Trigonal KRbInCuCl6 from first principles

KRbInCuCl6 was built from Cs2DyCuCl6 (Fm-3m) by replacing Cs by Rb, then replacing Dy by In, then making a 2 + 2 superlattice of Rb and K (111) planes.

Method
Structure relaxed by r2SCAN in the program VASP. Also run on that structure: the hybrid HSE06 (VASP). Relaxed separately: PBEsol (Quantum ESPRESSO) and the machine-learned potential MACE-MPA-0.

Computing times, on virtual CPUs of a shared Intel Xeon server
Method | k-points | One run
r2SCAN (VASP) | 5×5×5 | not given
r2SCAN (GPAW) | 5×5×5 | 1.8 h on 8 CPUs
PBEsol (Quantum ESPRESSO) | 5×5×5 | not given
HSE06 (VASP) | 3×3×3 | not given
MACE-MPA-0 | n/a | under 1 s on 1 CPU
One run is the wall time to compute the 20-atom cell from scratch, at fixed geometry with those k-points, plus any analysis of its bands, orbitals and charges, which differs between methods.

A machine-learned potential finds that this structure, once disturbed, distorts and gains at least 17 meV per atom. The density of states is a broadened average over interpolated bands, and can be 20% or more from the value at the Fermi level itself.

Structure
data_KRbInCuCl6
_symmetry_space_group_name_H-M 'R-3m'
_symmetry_Int_Tables_number 166
_cell_length_a 7.116
_cell_length_b 7.116
_cell_length_c 34.841
_cell_angle_alpha 90
_cell_angle_beta 90
_cell_angle_gamma 120
loop_
_atom_site_label
_atom_site_fract_x
_atom_site_fract_y
_atom_site_fract_z
Cl1 0.3313 0.1656 0.0407
Cl2 0.0049 0.5024 0.1249
Cu1 0 0 0
Cu2 0 0 0.5
K1 0 0 0.3745
Rb1 0 0 0.1247
In1 0 0 0.2502

Properties
Property | r2SCAN | HSE06 | PBEsol | MACE-MPA-0
Band gap (eV) | 0.11 | 1.22 | 0.00 | n/a
Formation energy (eV/atom) | −1.577 | n/a | −1.378 | −1.429
Volume per atom (Å³) | 25.46 | n/a | 24.80 | 26.66
Density of states within 0.4 eV of E_F (states/eV per atom) | n/a | n/a | 0.22 | n/a

The r2SCAN gap is so narrow that the bands may be crossed or inverted.

Stability
At 0 K, MACE-MPA-0 finds it unstable, with imaginary vibration at the zone centre (down to 43i cm⁻¹).